Relaxed structures: K2AcBiSe4

In K2AcBiSe4, every Se atom was replaced by S or Te. Each began in the structure of K2AcBiSe4, and the atoms and the lattice relaxed within its symmetry.

K2AcBiSe4 (P2/m), relaxed in PBEsol (VASP):
{"group": "P2/m", "cell": {"a": 7.582, "b": 4.395, "c": 8.026, "beta": 108.45}, "sites": [["Ac", "1g", 0.5, 0, 0.5], ["Bi", "1f", 0, 0.5, 0.5], ["K", "1a", 0, 0, 0], ["K", "1e", 0.5, 0.5, 0], ["Se", "2m", 0.2284, 0, 0.715], ["Se", "2n", 0.2498, 0.5, 0.2804]]}

K2AcBiS4 (P2/m), relaxed in PBEsol (VASP):
{"group": "P2/m", "cell": {"a": 7.324, "b": 4.245, "c": 7.709, "beta": 108.5}, "sites": [["Ac", "1g", 0.5, 0, 0.5], ["Bi", "1f", 0, 0.5, 0.5], ["K", "1a", 0, 0, 0], ["K", "1e", 0.5, 0.5, 0], ["S", "2m", 0.2283, 0, 0.7127], ["S", "2n", 0.251, 0.5, 0.2837]]}

K2AcBiS4 (P2/m), relaxed in r2SCAN (VASP):
{"group": "P2/m", "cell": {"a": 7.395, "b": 4.288, "c": 7.784, "beta": 108.53}, "sites": [["Ac", "1g", 0.5, 0, 0.5], ["Bi", "1f", 0, 0.5, 0.5], ["K", "1a", 0, 0, 0], ["K", "1e", 0.5, 0.5, 0], ["S", "2m", 0.2278, 0, 0.7125], ["S", "2n", 0.2505, 0.5, 0.2837]]}

K2AcBiTe4 (P2/m), relaxed in PBEsol (VASP):
{"group": "P2/m", "cell": {"a": 8.058, "b": 4.656, "c": 8.582, "beta": 108.32}, "sites": [["Ac", "1g", 0.5, 0, 0.5], ["Bi", "1f", 0, 0.5, 0.5], ["K", "1a", 0, 0, 0], ["K", "1e", 0.5, 0.5, 0], ["Te", "2m", 0.2265, 0, 0.7157], ["Te", "2n", 0.2469, 0.5, 0.2773]]}

K2AcBiS4 (P2/m), held on the lattice of K2AcBiSe4, relaxed in HSE06 (VASP):
{"group": "P2/m", "cell": {"a": 7.647, "b": 4.429, "c": 8.126, "beta": 108.35}, "sites": [["Ac", "1g", 0.5, 0, 0.5], ["Bi", "1f", 0, 0.5, 0.5], ["K", "1a", 0, 0, 0], ["K", "1e", 0.5, 0.5, 0], ["S", "2m", 0.2232, 0, 0.6986], ["S", "2n", 0.2553, 0.5, 0.2984]]}

K2AcBiS4 (P2/m), held on the lattice of K2AcBiSe4, relaxed in PBEsol (VASP):
{"group": "P2/m", "cell": {"a": 7.582, "b": 4.395, "c": 8.026, "beta": 108.45}, "sites": [["Ac", "1g", 0.5, 0, 0.5], ["Bi", "1f", 0, 0.5, 0.5], ["K", "1a", 0, 0, 0], ["K", "1e", 0.5, 0.5, 0], ["S", "2m", 0.225, 0, 0.7011], ["S", "2n", 0.2556, 0.5, 0.2964]]}

K2AcBiS4 (P2/m), held on the lattice of K2AcBiSe4, relaxed in r2SCAN (VASP):
{"group": "P2/m", "cell": {"a": 7.658, "b": 4.441, "c": 8.099, "beta": 108.48}, "sites": [["Ac", "1g", 0.5, 0, 0.5], ["Bi", "1f", 0, 0.5, 0.5], ["K", "1a", 0, 0, 0], ["K", "1e", 0.5, 0.5, 0], ["S", "2m", 0.2247, 0, 0.7016], ["S", "2n", 0.255, 0.5, 0.2958]]}
